Crystal record: Li2Pb (Cmcm)

This crystal was modelled from Ti2In (Cmcm) by replacing In by Pb, then replacing Ti by Li.

r2SCAN: meta-GGA DFT (our DFT code), gave the structure
HSE06: hybrid DFT (our DFT code), relaxed for itself
PBEsol: plane-wave DFT (our DFT code), relaxed for itself
MACE-MPA-0: machine-learned potential, relaxed for itself

Computing times, on virtual CPUs of a shared AMD EPYC server
Method | k-points | One run
r2SCAN (our DFT code) | 11×9×11 | 89 s on 1 CPU
PBEsol (our DFT code) | 11×9×11 | 54 s on 1 CPU
LAK (VASP) | 11×9×11 | not given
HSE06 (our DFT code) | 9×7×9 | 78 s on 6 CPUs
MACE-MPA-0 | n/a | under 1 s on 1 CPU
One run is the wall time to compute the 6-atom cell from scratch, at fixed geometry with those k-points, plus any analysis of its bands, orbitals and charges, which differs between methods.

The cell's proportions changed by 31% as it relaxed. HSE06 tends to make a metal's bands too wide and its moments too large, so a GGA is often nearer to measurement. The density of states is a broadened average over interpolated bands, and can be 20% or more from the value at the Fermi level itself.

{"space_group": "Cmcm (No. 63)", "abc_angstrom": [3.129, 16.029, 4.875], "angles": [90, 90, 90], "sites": [["Li", "4c", 0, 0.0503, 0.75], ["Li", "4c", 0, 0.2787, 0.25], ["Pb", "4c", 0, 0.6167, 0.25]]}

Formation energy (eV/atom): r2SCAN gives −0.365, HSE06 gives −0.349, PBEsol gives −0.324, MACE-MPA-0 gives −0.294
Volume per atom (Å³): r2SCAN gives 20.38, HSE06 gives 20.34, PBEsol gives 19.91, MACE-MPA-0 gives 20.85
Bulk modulus (GPa): HSE06 gives 29, PBEsol gives 31, MACE-MPA-0 gives 25
Density of states at E_F (states/eV per atom): r2SCAN gives 0.25, HSE06 gives 0.22, PBEsol gives 0.28
Highest phonon at Γ (cm⁻¹): r2SCAN gives 353, HSE06 gives 358, PBEsol gives 355, MACE-MPA-0 gives 331

It has no band gap in r2SCAN, and the states at the Fermi level are mainly Pb p. It has none in HSE06 either.

At 0 K, r2SCAN finds no imaginary vibration at the zone centre.